Relaxed structures: Pb6CdS7

Biaxial strain was applied to Pb6CdS7 in the (001) plane. Positive strain is tensile. The atoms and the rest of the lattice relaxed, so that the only stress is the imposed one.

Pb6CdS7 (I4/mmm), -1% biaxial strain in the (001) plane, relaxed in r2SCAN (VASP):
{"group": "I4/mmm", "cell": {"a": 4.159, "c": 41.4}, "sites": [["Cd", "2b", 0, 0, 0.5], ["Pb", "4e", 0, 0, 0.0671], ["Pb", "4e", 0, 0, 0.2128], ["Pb", "4e", 0, 0, 0.3583], ["S", "2a", 0, 0, 0], ["S", "4e", 0, 0, 0.1437], ["S", "4e", 0, 0, 0.2891], ["S", "4e", 0, 0, 0.4366]]}

Pb6CdS7 (I4/mmm), -1% biaxial strain in the (001) plane, relaxed in PBEsol (Quantum ESPRESSO):
{"group": "I4/mmm", "cell": {"a": 4.103, "c": 40.752}, "sites": [["Cd", "2b", 0, 0, 0.5], ["Pb", "4e", 0, 0, 0.068], ["Pb", "4e", 0, 0, 0.2134], ["Pb", "4e", 0, 0, 0.3587], ["S", "2a", 0, 0, 0], ["S", "4e", 0, 0, 0.1429], ["S", "4e", 0, 0, 0.2882], ["S", "4e", 0, 0, 0.4357]]}

Pb6CdS7 (I4/mmm), -0.5% biaxial strain in the (001) plane, relaxed in r2SCAN (VASP):
{"group": "I4/mmm", "cell": {"a": 4.18, "c": 41.342}, "sites": [["Cd", "2b", 0, 0, 0.5], ["Pb", "4e", 0, 0, 0.067], ["Pb", "4e", 0, 0, 0.2127], ["Pb", "4e", 0, 0, 0.3583], ["S", "2a", 0, 0, 0], ["S", "4e", 0, 0, 0.1436], ["S", "4e", 0, 0, 0.289], ["S", "4e", 0, 0, 0.4366]]}

Pb6CdS7 (I4/mmm), -0.5% biaxial strain in the (001) plane, relaxed in PBEsol (Quantum ESPRESSO):
{"group": "I4/mmm", "cell": {"a": 4.124, "c": 40.698}, "sites": [["Cd", "2b", 0, 0, 0.5], ["Pb", "4e", 0, 0, 0.0679], ["Pb", "4e", 0, 0, 0.2133], ["Pb", "4e", 0, 0, 0.3587], ["S", "2a", 0, 0, 0], ["S", "4e", 0, 0, 0.1429], ["S", "4e", 0, 0, 0.2881], ["S", "4e", 0, 0, 0.4357]]}

Pb6CdS7 (I4/mmm), +0.5% biaxial strain in the (001) plane, relaxed in r2SCAN (VASP):
{"group": "I4/mmm", "cell": {"a": 4.222, "c": 41.233}, "sites": [["Cd", "2b", 0, 0, 0.5], ["Pb", "4e", 0, 0, 0.0668], ["Pb", "4e", 0, 0, 0.2125], ["Pb", "4e", 0, 0, 0.3582], ["S", "2a", 0, 0, 0], ["S", "4e", 0, 0, 0.1435], ["S", "4e", 0, 0, 0.2891], ["S", "4e", 0, 0, 0.4368]]}

Pb6CdS7 (I4/mmm), +0.5% biaxial strain in the (001) plane, relaxed in PBEsol (Quantum ESPRESSO):
{"group": "I4/mmm", "cell": {"a": 4.165, "c": 40.592}, "sites": [["Cd", "2b", 0, 0, 0.5], ["Pb", "4e", 0, 0, 0.0677], ["Pb", "4e", 0, 0, 0.2132], ["Pb", "4e", 0, 0, 0.3586], ["S", "2a", 0, 0, 0], ["S", "4e", 0, 0, 0.1428], ["S", "4e", 0, 0, 0.2881], ["S", "4e", 0, 0, 0.4358]]}

Pb6CdS7 (I4/mmm), +1% biaxial strain in the (001) plane, relaxed in r2SCAN (VASP):
{"group": "I4/mmm", "cell": {"a": 4.243, "c": 41.183}, "sites": [["Cd", "2b", 0, 0, 0.5], ["Pb", "4e", 0, 0, 0.0667], ["Pb", "4e", 0, 0, 0.2124], ["Pb", "4e", 0, 0, 0.3581], ["S", "2a", 0, 0, 0], ["S", "4e", 0, 0, 0.1435], ["S", "4e", 0, 0, 0.2891], ["S", "4e", 0, 0, 0.4369]]}

Pb6CdS7 (I4/mmm), +1% biaxial strain in the (001) plane, relaxed in PBEsol (Quantum ESPRESSO):
{"group": "I4/mmm", "cell": {"a": 4.186, "c": 40.542}, "sites": [["Cd", "2b", 0, 0, 0.5], ["Pb", "4e", 0, 0, 0.0676], ["Pb", "4e", 0, 0, 0.2131], ["Pb", "4e", 0, 0, 0.3586], ["S", "2a", 0, 0, 0], ["S", "4e", 0, 0, 0.1428], ["S", "4e", 0, 0, 0.2881], ["S", "4e", 0, 0, 0.4359]]}

Pb6CdS7 (I4/mmm), +1% biaxial strain in the (001) plane, other dimensions held, relaxed in r2SCAN (VASP):
{"group": "I4/mmm", "cell": {"a": 4.243, "c": 41.291}, "sites": [["Cd", "2b", 0, 0, 0.5], ["Pb", "4e", 0, 0, 0.0665], ["Pb", "4e", 0, 0, 0.2123], ["Pb", "4e", 0, 0, 0.3581], ["S", "2a", 0, 0, 0], ["S", "4e", 0, 0, 0.1436], ["S", "4e", 0, 0, 0.2892], ["S", "4e", 0, 0, 0.437]]}

Pb6CdS7 (I4/mmm), +1% biaxial strain in the (001) plane, other dimensions held, relaxed in PBEsol (Quantum ESPRESSO):
{"group": "I4/mmm", "cell": {"a": 4.186, "c": 40.645}, "sites": [["Cd", "2b", 0, 0, 0.5], ["Pb", "4e", 0, 0, 0.0675], ["Pb", "4e", 0, 0, 0.2131], ["Pb", "4e", 0, 0, 0.3585], ["S", "2a", 0, 0, 0], ["S", "4e", 0, 0, 0.1428], ["S", "4e", 0, 0, 0.2882], ["S", "4e", 0, 0, 0.4359]]}
